Relaxed structures: Nb6GeSb

In Nb6GeSb, every Nb atom was replaced by Ti, Zr or Ta. Each began in the structure of Nb6GeSb, and the atoms and the lattice relaxed within its symmetry.

Nb6GeSb (Pm-3), relaxed in r2SCAN (our DFT code):
{"group": "Pm-3", "cell": {"a": 5.218}, "sites": [["Ge", "1b", 0.5, 0.5, 0.5], ["Nb", "6f", 0, 0.5, 0.2537], ["Sb", "1a", 0, 0, 0]]}

Nb6GeSb (Pm-3), relaxed in PBEsol (our DFT code):
{"group": "Pm-3", "cell": {"a": 5.175}, "sites": [["Ge", "1b", 0.5, 0.5, 0.5], ["Nb", "6f", 0, 0.5, 0.2538], ["Sb", "1a", 0, 0, 0]]}

Nb6GeSb (Pm-3), relaxed in LDA (VASP):
{"group": "Pm-3", "cell": {"a": 5.168}, "sites": [["Ge", "1b", 0.5, 0.5, 0.5], ["Nb", "6f", 0, 0.5, 0.2534], ["Sb", "1a", 0, 0, 0]]}

Nb6GeSb (Pm-3), relaxed in OFR2 (VASP):
{"group": "Pm-3", "cell": {"a": 5.188}, "sites": [["Ge", "1b", 0.5, 0.5, 0.5], ["Nb", "6f", 0, 0.5, 0.2536], ["Sb", "1a", 0, 0, 0]]}

Ti6GeSb (Pm-3), relaxed in PBEsol (our DFT code):
{"group": "Pm-3", "cell": {"a": 5.07}, "sites": [["Ge", "1b", 0.5, 0.5, 0.5], ["Sb", "1a", 0, 0, 0], ["Ti", "6f", 0, 0.5, 0.2559]]}

Ti6GeSb (Pm-3), relaxed in LDA (VASP):
{"group": "Pm-3", "cell": {"a": 5.023}, "sites": [["Ge", "1b", 0.5, 0.5, 0.5], ["Sb", "1a", 0, 0, 0], ["Ti", "6f", 0, 0.5, 0.2567]]}

Ti6GeSb (Pm-3), relaxed in OFR2 (VASP):
{"group": "Pm-3", "cell": {"a": 5.096}, "sites": [["Ge", "1b", 0.5, 0.5, 0.5], ["Sb", "1a", 0, 0, 0], ["Ti", "6f", 0, 0.5, 0.2549]]}

Zr6GeSb (Pm-3), relaxed in PBEsol (our DFT code):
{"group": "Pm-3", "cell": {"a": 5.48}, "sites": [["Ge", "1b", 0.5, 0.5, 0.5], ["Sb", "1a", 0, 0, 0], ["Zr", "6f", 0, 0.5, 0.2549]]}

Zr6GeSb (Pm-3), relaxed in LDA (VASP):
{"group": "Pm-3", "cell": {"a": 5.443}, "sites": [["Ge", "1b", 0.5, 0.5, 0.5], ["Sb", "1a", 0, 0, 0], ["Zr", "6f", 0, 0.5, 0.2553]]}

Zr6GeSb (Pm-3), relaxed in OFR2 (VASP):
{"group": "Pm-3", "cell": {"a": 5.509}, "sites": [["Ge", "1b", 0.5, 0.5, 0.5], ["Sb", "1a", 0, 0, 0], ["Zr", "6f", 0, 0.5, 0.2545]]}

Ta6GeSb (Pm-3), relaxed in PBEsol (our DFT code):
{"group": "Pm-3", "cell": {"a": 5.182}, "sites": [["Ge", "1b", 0.5, 0.5, 0.5], ["Sb", "1a", 0, 0, 0], ["Ta", "6f", 0, 0.5, 0.2516]]}

Ta6GeSb (Pm-3), relaxed in LDA (VASP):
{"group": "Pm-3", "cell": {"a": 5.156}, "sites": [["Ge", "1b", 0.5, 0.5, 0.5], ["Sb", "1a", 0, 0, 0], ["Ta", "6f", 0, 0.5, 0.2517]]}

Ta6GeSb (Pm-3), relaxed in OFR2 (VASP):
{"group": "Pm-3", "cell": {"a": 5.192}, "sites": [["Ge", "1b", 0.5, 0.5, 0.5], ["Sb", "1a", 0, 0, 0], ["Ta", "6f", 0, 0.5, 0.2515]]}

Zr6GeSb (Pm-3), held on the lattice of Nb6GeSb, relaxed in r2SCAN (our DFT code):
{"group": "Pm-3", "cell": {"a": 5.218}, "sites": [["Ge", "1b", 0.5, 0.5, 0.5], ["Sb", "1a", 0, 0, 0], ["Zr", "6f", 0, 0.5, 0.2581]]}

Zr6GeSb (Pm-3), held on the lattice of Nb6GeSb, relaxed in PBEsol (our DFT code):
{"group": "Pm-3", "cell": {"a": 5.175}, "sites": [["Ge", "1b", 0.5, 0.5, 0.5], ["Sb", "1a", 0, 0, 0], ["Zr", "6f", 0, 0.5, 0.2575]]}

Zr6GeSb (Pm-3), held on the lattice of Nb6GeSb, relaxed in LDA (VASP):
{"group": "Pm-3", "cell": {"a": 5.168}, "sites": [["Ge", "1b", 0.5, 0.5, 0.5], ["Sb", "1a", 0, 0, 0], ["Zr", "6f", 0, 0.5, 0.2576]]}

Zr6GeSb (Pm-3), held on the lattice of Nb6GeSb, relaxed in OFR2 (VASP):
{"group": "Pm-3", "cell": {"a": 5.188}, "sites": [["Ge", "1b", 0.5, 0.5, 0.5], ["Sb", "1a", 0, 0, 0], ["Zr", "6f", 0, 0.5, 0.2572]]}
